Relaxed structures: MgCd2STe2

Films of MgCd2STe2 with (010) faces were cut to different thicknesses. Each has the bulk's composition, and bare surfaces. Indices refer to the conventional cell of the ordered crystal (Cm). The in-plane lattice was held at the bulk's, and all atoms relaxed.

MgCd2STe2 (Cm), relaxed in HSE06:
{"group": "Cm", "cell": {"a": 14.729, "b": 4.455, "c": 6.261, "beta": 114.94}, "sites": [["Cd", "2a", 0.0128, 0, 0.0289], ["Cd", "2a", 0.1686, 0.5, 0.6368], ["Mg", "2a", 0.3176, 0, 0.3369], ["S", "2a", 0.1697, 0, 0.4189], ["Te", "2a", 0.3315, 0.5, 0.0868], ["Te", "2a", 0.4997, 0, 0.7418]]}

MgCd2STe2 (Cm), relaxed in r2SCAN+D3(BJ)-ATM:
{"group": "Cm", "cell": {"a": 14.654, "b": 4.439, "c": 6.215, "beta": 114.86}, "sites": [["Cd", "2a", 0.013, 0, 0.0296], ["Cd", "2a", 0.1685, 0.5, 0.6356], ["Mg", "2a", 0.3177, 0, 0.3368], ["S", "2a", 0.1699, 0, 0.4197], ["Te", "2a", 0.3314, 0.5, 0.0867], ["Te", "2a", 0.4997, 0, 0.7416]]}

The (010) surface of MgCd2STe2 (Cm), 4.4 Å film, relaxed in HSE06:
12
Lattice="13.3558 -0.013 0 -0.018 6.2607 0 0 0 15.2083" pbc="T T F"
Te 4.551 1.767 6.088
Te 13.23 1.826 6.064
S 8.934 1.824 6.752
Cd 2.225 2.961 7.016
Mg 11.01 2.81 7.366
Cd 6.755 2.853 7.388
Mg 4.323 5.947 7.842
Cd 0.068 5.989 7.82
Cd 8.894 6.085 8.192
S 2.247 4.961 8.456
Te 11.22 4.89 9.121
Te 6.543 4.963 9.144

The (010) surface of MgCd2STe2 (Cm), 4.4 Å film, relaxed in PBEsol:
12
Lattice="13.2564 0.0002 0 -0.0118 6.1986 0 0 0 15.2083" pbc="T T F"
Te 4.513 1.779 6.091
Te 13.153 1.817 6.062
S 8.858 1.81 6.696
Cd 2.206 2.938 7.061
Cd 6.711 2.826 7.397
Mg 10.93 2.777 7.385
Cd 0.077 5.926 7.812
Mg 4.296 5.876 7.824
Cd 8.829 6.038 8.148
S 2.223 4.909 8.512
Te 6.519 4.916 9.146
Te 11.135 4.879 9.118

The (010) surface of MgCd2STe2 (Cm), 4.4 Å film, relaxed in r2SCAN:
12
Lattice="13.3535 -0.0155 0 -0.0192 6.2462 0 0 0 15.2083" pbc="T T F"
Te 4.551 1.768 6.088
Te 13.229 1.824 6.051
S 8.93 1.822 6.738
Cd 2.221 2.948 7.032
Cd 6.754 2.841 7.404
Mg 11.009 2.796 7.369
Mg 4.322 5.927 7.84
Cd 0.068 5.972 7.805
Cd 8.889 6.063 8.177
S 2.244 4.953 8.47
Te 11.218 4.883 9.12
Te 6.543 4.955 9.158

The (010) surface of MgCd2STe2 (Cm), 4.4 Å film, relaxed in r2SCAN+D3(BJ)-ATM:
12
Lattice="13.2959 -0.0149 0 -0.0188 6.215 0 0 0 15.2083" pbc="T T F"
Te 13.17 1.815 6.034
Te 4.534 1.756 6.078
S 8.891 1.812 6.726
Cd 2.212 2.934 7.031
Cd 6.723 2.831 7.408
Mg 10.963 2.784 7.367
Cd 0.066 5.946 7.8
Mg 4.305 5.899 7.841
Cd 8.851 6.034 8.178
S 2.234 4.927 8.483
Te 11.173 4.856 9.13
Te 6.513 4.93 9.174

The (010) surface of MgCd2STe2 (Cm), 6.6 Å film, relaxed in HSE06:
18
Lattice="13.3558 -0.013 0 -0.018 6.2607 0 0 0 17.4167" pbc="T T F"
Te 0.004 1.604 6.222
Te 4.405 1.533 6.27
S 8.952 1.633 6.517
Mg 10.986 2.801 6.843
Cd 6.787 2.764 6.897
Cd 2.223 3.089 6.96
Mg 4.254 0.114 8.708
Cd 0.133 0.236 8.708
Cd 8.944 0.328 8.708
Te 11.142 4.815 8.708
S 2.225 4.923 8.708
Te 6.637 4.899 8.708
Cd 6.787 2.764 10.52
Cd 2.223 3.089 10.456
Mg 10.986 2.801 10.573
S 8.952 1.633 10.899
Te 4.405 1.533 11.147
Te 0.004 1.604 11.195

The (010) surface of MgCd2STe2 (Cm), 6.6 Å film, relaxed in PBEsol:
18
Lattice="13.2564 0.0002 0 -0.0118 6.1986 0 0 0 17.4167" pbc="T T F"
Te 0.023 1.568 6.224
Te 4.377 1.531 6.268
S 8.875 1.6 6.505
Mg 10.906 2.774 6.87
Cd 6.739 2.729 6.955
Cd 2.208 3.045 7.012
Mg 4.213 0.141 8.708
Cd 0.131 0.263 8.708
Cd 8.88 0.365 8.708
Te 11.067 4.809 8.708
S 2.193 4.891 8.708
Te 6.604 4.878 8.708
Cd 2.208 3.045 10.405
Cd 6.739 2.729 10.462
Mg 10.906 2.774 10.546
S 8.875 1.6 10.912
Te 4.377 1.531 11.149
Te 0.023 1.568 11.193

The (010) surface of MgCd2STe2 (Cm), 6.6 Å film, relaxed in r2SCAN:
18
Lattice="13.3535 -0.0155 0 -0.0192 6.2462 0 0 0 17.4167" pbc="T T F"
Te 0.005 1.597 6.209
Te 4.402 1.528 6.267
S 8.953 1.623 6.507
Mg 10.985 2.795 6.839
Cd 6.785 2.741 6.921
Cd 2.219 3.074 6.979
Mg 4.25 0.114 8.708
Cd 0.13 0.257 8.708
Cd 8.948 0.336 8.708
Te 11.142 4.804 8.708
S 2.216 4.924 8.708
Te 6.638 4.895 8.708
Cd 2.219 3.074 10.438
Cd 6.785 2.741 10.496
Mg 10.985 2.795 10.578
S 8.953 1.623 10.91
Te 4.402 1.528 11.15
Te 0.005 1.597 11.208

The (010) surface of MgCd2STe2 (Cm), 6.6 Å film, relaxed in r2SCAN+D3(BJ)-ATM:
18
Lattice="13.2959 -0.0149 0 -0.0188 6.215 0 0 0 17.4167" pbc="T T F"
Te 0.006 1.582 6.204
Te 4.381 1.513 6.265
S 8.915 1.606 6.501
Mg 10.938 2.783 6.836
Cd 6.756 2.73 6.923
Cd 2.209 3.065 6.979
Mg 4.231 0.12 8.708
Cd 0.128 0.267 8.708
Cd 8.912 0.339 8.708
Te 11.098 4.779 8.708
S 2.204 4.904 8.708
Te 6.608 4.874 8.708
Cd 2.209 3.065 10.438
Cd 6.756 2.73 10.494
Mg 10.938 2.783 10.58
S 8.915 1.606 10.915
Te 4.381 1.513 11.152
Te 0.006 1.582 11.213

The (010) surface of MgCd2STe2 (Cm), 8.8 Å film, relaxed in HSE06:
24
Lattice="13.3558 -0.013 0 -0.018 6.2607 0 0 0 19.625" pbc="T T F"
Te 4.431 1.554 6.149
Te 13.337 1.613 6.129
S 8.953 1.628 6.576
Cd 6.775 2.724 7.018
Mg 10.997 2.747 7.005
Cd 2.227 2.983 7.041
Mg 4.265 0.011 8.459
Cd 0.138 0.072 8.459
Cd 8.93 0.286 8.692
S 2.241 4.86 8.711
Te 6.644 4.849 8.805
Te 11.115 4.768 8.85
Te 4.446 1.644 10.775
Te 13.331 1.712 10.82
S 8.928 1.724 10.914
Cd 2.243 3.423 10.933
Mg 10.934 3.135 11.166
Cd 6.806 3.196 11.167
Cd 0.088 5.86 12.607
Mg 4.31 5.883 12.62
Cd 8.896 6.107 12.584
S 2.266 4.765 13.049
Te 6.651 4.75 13.496
Te 11.1 4.678 13.476

The (010) surface of MgCd2STe2 (Cm), 8.8 Å film, relaxed in PBEsol:
24
Lattice="13.2564 0.0002 0 -0.0118 6.1986 0 0 0 19.625" pbc="T T F"
Te 0.001 1.593 6.141
Te 4.406 1.571 6.147
S 8.877 1.599 6.573
Cd 6.73 2.688 7.086
Mg 10.922 2.704 7.072
Cd 2.21 2.934 7.107
Mg 4.225 0.029 8.443
Cd 0.139 0.08 8.466
Cd 8.859 0.305 8.697
S 2.216 4.817 8.735
Te 6.604 4.819 8.832
Te 11.04 4.757 8.88
Te 4.417 1.657 10.745
Te 13.238 1.719 10.793
S 8.85 1.718 10.89
Cd 2.224 3.404 10.928
Mg 10.847 3.128 11.182
Cd 6.762 3.179 11.159
Cd 0.096 5.787 12.539
Cd 8.833 6.033 12.518
Mg 4.288 5.803 12.554
S 2.243 4.698 13.052
Te 6.624 4.693 13.484
Te 11.028 4.67 13.478

The (010) surface of MgCd2STe2 (Cm), 8.8 Å film, relaxed in r2SCAN:
24
Lattice="13.3535 -0.0155 0 -0.0192 6.2462 0 0 0 19.625" pbc="T T F"
Te 4.428 1.549 6.144
Te 13.335 1.605 6.117
S 8.953 1.617 6.563
Cd 6.774 2.696 7.039
Mg 10.995 2.737 7.002
Cd 2.223 2.964 7.062
Mg 4.264 0.013 8.458
Cd 0.137 0.083 8.457
Cd 8.93 0.294 8.694
S 2.238 4.857 8.716
Te 6.646 4.842 8.804
Te 11.112 4.758 8.85
Te 4.445 1.643 10.775
Te 13.332 1.711 10.821
S 8.924 1.726 10.909
Cd 2.244 3.425 10.931
Mg 10.931 3.128 11.167
Cd 6.804 3.198 11.168
Cd 0.087 5.827 12.586
Mg 4.308 5.868 12.623
Cd 8.89 6.079 12.563
S 2.267 4.748 13.062
Te 6.649 4.735 13.508
Te 11.095 4.665 13.481

The (010) surface of MgCd2STe2 (Cm), 8.8 Å film, relaxed in r2SCAN+D3(BJ)-ATM:
24
Lattice="13.2959 -0.0149 0 -0.0188 6.215 0 0 0 19.625" pbc="T T F"
Te 4.409 1.536 6.145
Te 13.279 1.593 6.113
S 8.915 1.603 6.557
Mg 10.948 2.726 7.006
Cd 6.744 2.684 7.052
Cd 2.213 2.949 7.074
Mg 4.245 0.015 8.459
Cd 0.135 0.086 8.455
Cd 8.894 0.297 8.693
S 2.227 4.835 8.726
Te 6.616 4.821 8.814
Te 11.065 4.734 8.857
Te 4.426 1.634 10.768
Te 13.274 1.706 10.811
S 8.885 1.72 10.899
Cd 2.237 3.412 10.932
Mg 10.884 3.115 11.166
Cd 6.774 3.186 11.17
Cd 0.087 5.799 12.573
Mg 4.29 5.841 12.619
Cd 8.852 6.049 12.551
S 2.257 4.718 13.068
Te 11.047 4.637 13.48
Te 6.621 4.708 13.512

The (010) surface of MgCd2STe2 (Cm), 11.0 Å film, relaxed in HSE06:
30
Lattice="13.3558 -0.013 0 -0.018 6.2607 0 0 0 21.8334" pbc="T T F"
Te 4.4 1.501 6.204
Te 0.018 1.579 6.155
S 8.953 1.564 6.56
Cd 6.78 2.673 6.933
Mg 10.998 2.704 6.897
Cd 2.227 2.985 7.067
Cd 0.15 0.088 8.539
Mg 4.254 0.021 8.566
Cd 8.934 0.262 8.725
Te 6.639 4.838 8.672
Te 11.127 4.757 8.696
S 2.241 4.855 8.745
Te 4.394 1.593 10.917
Te 0.009 1.677 10.917
S 8.933 1.676 10.917
Cd 6.795 3.125 10.917
Mg 10.939 3.089 10.917
Cd 2.232 3.455 10.917
Cd 8.934 0.262 13.108
Te 11.127 4.757 13.137
S 2.241 4.855 13.088
Te 6.639 4.838 13.161
Mg 4.254 0.021 13.267
Cd 0.15 0.088 13.294
Cd 2.227 2.985 14.767
Cd 6.78 2.673 14.9
Mg 10.998 2.704 14.937
S 8.953 1.564 15.274
Te 4.4 1.501 15.63
Te 0.018 1.579 15.678

The (010) surface of MgCd2STe2 (Cm), 11.0 Å film, relaxed in PBEsol:
30
Lattice="13.2564 0.0002 0 -0.0118 6.1986 0 0 0 21.8334" pbc="T T F"
Te 0.043 1.543 6.179
Te 4.373 1.506 6.218
S 8.878 1.525 6.568
Cd 6.736 2.633 7.009
Mg 10.923 2.662 6.956
Cd 2.214 2.938 7.14
Mg 4.216 0.038 8.574
Cd 0.155 0.103 8.562
Cd 8.863 0.283 8.746
Te 11.054 4.748 8.711
Te 6.602 4.806 8.697
S 2.215 4.812 8.774
Te 4.362 1.595 10.917
Te 0.014 1.667 10.917
S 8.85 1.665 10.917
Cd 6.742 3.106 10.917
Mg 10.849 3.084 10.917
Cd 2.216 3.427 10.917
Cd 8.863 0.283 13.087
Te 11.054 4.748 13.123
S 2.215 4.812 13.059
Te 6.602 4.806 13.136
Mg 4.216 0.038 13.26
Cd 0.155 0.103 13.271
Cd 2.214 2.938 14.694
Cd 6.736 2.633 14.825
Mg 10.923 2.662 14.878
S 8.878 1.525 15.265
Te 4.373 1.506 15.616
Te 0.043 1.543 15.655

The (010) surface of MgCd2STe2 (Cm), 11.0 Å film, relaxed in r2SCAN:
30
Lattice="13.3535 -0.0155 0 -0.0192 6.2462 0 0 0 21.8334" pbc="T T F"
Te 0.019 1.573 6.141
Te 4.396 1.495 6.199
S 8.953 1.55 6.55
Mg 10.995 2.692 6.893
Cd 6.778 2.645 6.957
Cd 2.223 2.967 7.085
Cd 0.151 0.098 8.533
Mg 4.253 0.022 8.566
Cd 8.934 0.267 8.729
Te 11.126 4.746 8.69
Te 6.638 4.83 8.672
S 2.237 4.85 8.748
Te 4.391 1.592 10.917
Te 0.009 1.676 10.917
S 8.934 1.677 10.917
Cd 6.793 3.119 10.917
Mg 10.94 3.089 10.917
Cd 2.229 3.453 10.917
Cd 8.934 0.267 13.104
Te 11.126 4.746 13.143
S 2.237 4.85 13.085
Te 6.638 4.83 13.162
Mg 4.253 0.022 13.268
Cd 0.151 0.098 13.3
Cd 2.223 2.967 14.749
Cd 6.778 2.645 14.876
Mg 10.995 2.692 14.94
S 8.953 1.55 15.283
Te 4.396 1.495 15.634
Te 0.019 1.573 15.693

The (010) surface of MgCd2STe2 (Cm), 11.0 Å film, relaxed in r2SCAN+D3(BJ)-ATM:
30
Lattice="13.2959 -0.0149 0 -0.0188 6.215 0 0 0 21.8334" pbc="T T F"
Te 0.02 1.558 6.143
Te 4.377 1.481 6.203
S 8.915 1.533 6.552
Mg 10.949 2.68 6.899
Cd 6.749 2.634 6.97
Cd 2.213 2.954 7.096
Cd 0.149 0.103 8.541
Mg 4.234 0.026 8.571
Cd 8.897 0.268 8.737
Te 11.08 4.722 8.7
Te 6.608 4.81 8.683
S 2.227 4.829 8.756
Te 4.37 1.582 10.917
Te 0.009 1.67 10.917
S 8.895 1.668 10.917
Cd 6.762 3.102 10.917
Mg 10.893 3.073 10.917
Cd 2.221 3.44 10.917
Cd 8.897 0.268 13.097
Te 11.08 4.722 13.134
S 2.227 4.829 13.077
Te 6.608 4.81 13.151
Mg 4.234 0.026 13.262
Cd 0.149 0.103 13.292
Cd 2.213 2.954 14.738
Cd 6.749 2.634 14.863
Mg 10.949 2.68 14.935
S 8.915 1.533 15.282
Te 4.377 1.481 15.63
Te 0.02 1.558 15.69
